Crystal record: UAgGa (P63/mmc)

UAgGa was built from UCuGa (P63/mmc) by replacing Cu by Ag.

We optimised the atoms and lattice with plane-wave PBEsol, keeping the symmetry. For comparison we relaxed it with the hybrid HSE06.

Computing times, on virtual CPUs of a shared AMD EPYC server
Method | k-points | One run
PBEsol | 9×9×7 | 89 s on 1 CPU
r2SCAN | 9×9×7 | 1.7 min on 1 CPU
HSE06 | 7×7×6 | 2.2 min on 8 CPUs
One run is the wall time to compute the 6-atom cell from scratch, at fixed geometry with those k-points, plus any analysis of its bands, orbitals and charges, which differs between methods.

PBEsol: This metal's phonons change too much with the k-mesh or smearing to give. In compounds of U, Np and Pu the orbital moment opposes the spin and is usually the larger, so a spin moment doesn't compare with a measured moment. Several 5f metals to which DFT gives moments, such as δ-Pu and UAl2, really have no magnetic order. Spin-orbit coupling is strong in a 5f shell, and a method leaves it out unless its name or settings say otherwise. PBEsol: Without a Hubbard U, the 5f levels lie too near the Fermi level, and PBEsol's volumes for magnetic 5f compounds are typically 4 to 5% below the measured ones. HSE06: A partly filled 5f shell can settle in one of several states, which need not be the lowest, nor the same in every cell. HSE06 tends to make a metal's bands too wide and its moments too large, so a GGA is often nearer to measurement. Bulk UAgGa was computed with parallel spins. At its relaxed geometry under PBEsol, the lower of two antiparallel starts ends within 15 meV per magnetic atom, so the true order is left open.

Method | Formation energy (eV/atom) | Spin moment per atom (μB) | Volume per atom (Å³) | Bulk modulus (GPa)
PBEsol | 0.009 | 0.94 | 18.70 | 112
HSE06 | −0.324 | 1.07 | 19.99 | n/a

It has no band gap in PBEsol, and the states at the Fermi level are mainly U f. It has none in HSE06 either. The machine-learned potential SevenNet-0 disagrees on the bulk modulus, giving 67 GPa.

At 0 K, PBEsol finds no imaginary vibration at the zone centre, though the machine-learned potential SevenNet-0 finds it unstable, with imaginary vibration at the zone centre (down to 51i cm⁻¹).

The crystal is hexagonal (P63/mmc). Its primitive cell in extended XYZ format, in Å:
6
Lattice="4.8042 0 0 -2.4021 4.1605 0 0 0 5.6131" pbc="T T T"
Ag 2.402 1.387 1.403
Ag 0 2.774 4.21
Ga 2.402 1.387 4.21
Ga 0 2.774 1.403
U 0 0 2.807
U 0 0 0